Relaxed structures from a DFT study of interstitial Ag in C (Fd-3m)

They can include metastable forms and reference structures, such as a clean host or a free molecule. Learned potentials proposed many of the starting structures, and made any amorphous part.

A periodic cell (AgC128, net moment 1 μB), relaxed in r2SCAN:
129
Lattice="7.1195 -7.1195 0 7.1195 0 7.1195 0 -7.1195 7.1195" pbc="T T T"
C 6.659 -5.78 1.318
C 4.875 -3.998 1.324
C 3.102 -2.221 1.33
C 1.319 -0.451 1.308
C 7.543 -8.461 2.203
C 5.758 -6.676 2.196
C 3.99 -4.887 2.232
C 2.242 -3.083 2.29
C 6.627 -3.97 3.032
C 6.651 -7.589 3.061
C 4.879 -5.793 3.101
C 8.454 -5.791 3.063
C 3.103 -3.991 3.127
C 1.325 -2.219 3.116
C 4.855 -2.202 3.077
C 3.105 -0.448 3.076
C 7.556 -6.751 3.908
C 5.76 -4.896 3.947
C 7.549 -10.222 4.019
C 5.768 -8.454 3.993
C 9.329 -8.474 3.963
C 3.994 -6.673 4.009
C 2.219 -4.888 4.027
C 3.952 -3.101 3.969
C 8.456 -7.62 4.793
C 10.313 -5.837 4.783
C 4.805 -3.956 4.847
C 6.543 -2.057 4.788
C 6.66 -9.332 4.897
C 4.889 -7.565 4.892
C 6.753 -5.954 4.853
C 3.114 -5.779 4.906
C 1.323 -3.995 4.905
C 3.083 -2.209 4.877
C 4.857 -0.411 4.869
C 8.839 -4.313 5.036
Ag 7.044 -3.938 5.471
C 9.324 -6.668 5.56
C 5.52 -2.881 5.619
C 8.322 -5.571 5.726
C 7.548 -12.007 5.786
C 5.769 -10.227 5.782
C 9.327 -10.219 5.782
C 3.995 -8.456 5.777
C 7.563 -8.44 5.773
C 11.046 -8.389 5.771
C 2.215 -6.672 5.783
C 5.806 -6.686 5.782
C 4.001 -4.872 5.784
C 10.144 -7.487 6.641
C 6.659 -11.117 6.67
C 4.885 -9.34 6.672
C 8.438 -9.325 6.666
C 3.108 -7.565 6.663
C 6.677 -7.546 6.69
C 1.323 -5.78 6.668
C 4.92 -5.766 6.672
C 11.998 -5.782 6.669
C 3.103 -3.99 6.67
C 10.255 -4.014 6.731
C 8.439 -2.262 6.675
C 4.817 -2.163 6.666
C 6.653 -0.441 6.668
C 8.076 -5.421 7.098
C 6.996 -4.364 7.238
C 9.332 -12.003 7.55
C 2.209 -8.461 7.544
C 9.302 -8.412 7.549
C 4.002 -6.667 7.542
C 11.073 -6.647 7.549
C 7.545 -13.792 7.551
C 5.766 -12.009 7.556
C 4.003 -10.237 7.576
C 7.547 -10.22 7.55
C 11.1 -10.214 7.557
C 5.775 -8.445 7.554
C 12.875 -8.45 7.551
C 7.487 -6.656 7.685
C 5.77 -4.951 7.697
C 9.324 -4.828 7.708
C 7.61 -3.126 7.724
C 8.442 -11.111 8.435
C 6.658 -9.329 8.436
C 10.209 -9.32 8.441
C 4.879 -7.559 8.445
C 11.979 -7.557 8.436
C 3.11 -5.777 8.427
C 8.428 -7.538 8.469
C 10.211 -5.774 8.487
C 4.884 -3.993 8.462
C 6.654 -2.228 8.466
C 6.593 -5.85 8.606
C 8.514 -3.936 8.62
C 9.333 -13.797 9.301
C 7.55 -12 9.316
C 11.116 -12 9.321
C 5.738 -10.22 9.295
C 9.322 -10.217 9.324
C 3.979 -8.447 9.308
C 7.545 -8.427 9.329
C 11.101 -8.446 9.341
C 12.885 -10.228 9.357
C 5.739 -6.69 9.394
C 9.325 -6.67 9.372
C 7.551 -4.894 9.443
C 10.243 -11.112 10.189
C 8.429 -9.318 10.207
C 11.997 -9.341 10.233
C 10.217 -7.567 10.248
C 6.642 -7.541 10.23
C 4.88 -5.78 10.23
C 8.445 -5.784 10.282
C 6.655 -3.995 10.272
C 7.4 -10.073 10.934
C 9.447 -12.054 11.027
C 11.142 -13.802 11.076
C 12.882 -12.01 11.137
C 11.113 -10.235 11.113
C 9.319 -8.464 11.133
C 5.713 -8.364 11.065
C 7.544 -6.674 11.142
C 11.998 -11.123 12.019
C 10.23 -9.361 12.014
C 8.439 -7.565 12.023
C 6.657 -5.779 12.024
C 12.879 -13.789 12.9
C 11.121 -12.036 12.901
C 9.418 -10.292 12.935
C 7.523 -8.44 12.886
